Relaxed structures: Ca2PtZn3Ga4

One point defect at a time was put into Ca2PtZn3Ga4: Ga-on-Ca antisite; Pt-on-Ga antisite (site 2 of 3). The perfect cell has 30 atoms. Its lattice was held, and the atoms relaxed.

Ca2PtZn3Ga4 (P-4m2), relaxed in r2SCAN:
{"group": "P-4m2", "cell": {"a": 4.185, "c": 10.711}, "sites": [["Ca", "2g", 0, 0.5, 0.754], ["Ga", "1c", 0.5, 0.5, 0.5], ["Ga", "1d", 0, 0, 0.5], ["Ga", "2g", 0, 0.5, 0.132], ["Pt", "1a", 0, 0, 0], ["Zn", "1b", 0.5, 0.5, 0], ["Zn", "2g", 0, 0.5, 0.3622]]}

Ca2PtZn3Ga4 (P-4m2), relaxed in PBEsol:
{"group": "P-4m2", "cell": {"a": 4.121, "c": 10.81}, "sites": [["Ca", "2g", 0, 0.5, 0.7538], ["Ga", "1c", 0.5, 0.5, 0.5], ["Ga", "1d", 0, 0, 0.5], ["Ga", "2g", 0, 0.5, 0.1343], ["Pt", "1a", 0, 0, 0], ["Zn", "1b", 0.5, 0.5, 0], ["Zn", "2g", 0, 0.5, 0.3607]]}

A neutral Ga-on-Ca antisite in Ca2PtZn3Ga4 (P-4m2), 30-atom cell, relaxed in r2SCAN:
30
Lattice="4.1854 4.1854 0 -8.3709 4.1854 0 0 0 10.7112" pbc="T T T"
Pt 4.111 4.145 0.037
Pt -4.185 4.185 0.033
Pt 0.075 4.226 0.037
Zn -2.093 6.278 0.083
Ga -2.073 4.144 1.443
Ga -6.298 4.227 1.443
Ga 0 2.093 1.57
Ga 2.093 4.185 1.576
Ca -4.165 6.269 2.711
Ca -0.02 6.287 2.711
Zn -2.044 4.125 3.904
Zn -6.327 4.246 3.904
Zn 2.093 4.185 3.969
Ga 0.001 0.015 5.422
Ga -2.083 2.088 5.422
Ga 2.083 2.098 5.422
Ga -4.185 4.185 5.362
Ga -0.001 4.171 5.422
Ga -2.093 6.278 5.354
Zn -4.205 2.107 6.846
Zn -4.165 6.263 6.846
Zn 0 2.093 6.894
Ca -6.289 4.205 8.116
Ca -2.082 4.166 8.116
Ca 2.093 4.185 8.089
Ga 0 2.093 9.333
Ga -4.09 6.25 9.281
Ga -0.096 6.307 9.281
Zn -2.222 2.039 10.665
Zn -6.148 6.331 10.665

A neutral Ga-on-Ca antisite in Ca2PtZn3Ga4 (P-4m2), 30-atom cell, relaxed in PBEsol:
30
Lattice="4.1214 4.1214 0 -8.2428 4.1214 0 0 0 10.8102" pbc="T T T"
Pt -4.121 4.121 0.038
Pt 0.04 4.163 0.025
Pt -4.161 8.201 0.025
Zn -2.061 6.182 0.085
Ga -2.045 4.08 1.489
Ga -6.198 4.163 1.489
Ga 2.061 4.121 1.558
Ga 0 2.061 1.742
Ca -4.145 2.073 2.727
Ca -4.097 6.169 2.727
Zn -1.987 4.033 3.923
Zn -6.256 4.21 3.923
Zn 2.061 4.121 3.951
Ga -4.121 4.121 5.388
Ga -2.061 6.182 5.375
Ga -0.014 0.008 5.471
Ga -2.061 2.041 5.481
Ga 2.061 2.081 5.481
Ga 0.014 4.114 5.471
Zn -4.157 2.083 6.923
Zn -4.086 6.16 6.923
Zn 0 2.061 6.976
Ca -6.189 4.144 8.182
Ca -2.054 4.099 8.182
Ca 2.061 4.121 8.183
Ga -4.024 6.149 9.339
Ga -0.098 6.215 9.339
Ga 0 2.061 9.416
Zn -2.176 2.029 10.756
Zn -6.066 6.214 10.756

A neutral Pt-on-Ga antisite (site 2 of 3) in Ca2PtZn3Ga4 (P-4m2), 30-atom cell, relaxed in r2SCAN:
{"group": "C222", "cell": {"a": 5.919, "b": 17.757, "c": 10.711}, "sites": [["Ca", "4k", 0.25, 0.25, 0.748], ["Ca", "8l", 0.2488, 0.0835, 0.2466], ["Ga", "2c", 0, 0.5, 0.5], ["Ga", "4h", 0, 0.1598, 0.5], ["Ga", "4h", 0, 0.3349, 0.5], ["Ga", "4k", 0.25, 0.25, 0.137], ["Ga", "8l", 0.2489, 0.4159, 0.8708], ["Pt", "2a", 0, 0, 0], ["Pt", "2d", 0, 0, 0.5], ["Pt", "4g", 0, 0.3308, 0], ["Zn", "2b", 0, 0.5, 0], ["Zn", "4g", 0, 0.1694, 0], ["Zn", "4k", 0.25, 0.25, 0.3691], ["Zn", "8l", 0.2492, 0.4192, 0.6391]]}

A neutral Pt-on-Ga antisite (site 2 of 3) in Ca2PtZn3Ga4 (P-4m2), 30-atom cell, relaxed in PBEsol:
{"group": "C222", "cell": {"a": 5.829, "b": 17.486, "c": 10.81}, "sites": [["Ca", "4k", 0.25, 0.25, 0.748], ["Ca", "8l", 0.2486, 0.0836, 0.2465], ["Ga", "2c", 0, 0.5, 0.5], ["Ga", "4h", 0, 0.1589, 0.5], ["Ga", "4h", 0, 0.3352, 0.5], ["Ga", "4k", 0.25, 0.25, 0.1399], ["Ga", "8l", 0.2485, 0.4158, 0.8687], ["Pt", "2a", 0, 0, 0], ["Pt", "2d", 0, 0, 0.5], ["Pt", "4g", 0, 0.3303, 0], ["Zn", "2b", 0, 0.5, 0], ["Zn", "4g", 0, 0.1694, 0], ["Zn", "4k", 0.25, 0.25, 0.3679], ["Zn", "8l", 0.2487, 0.4194, 0.6416]]}
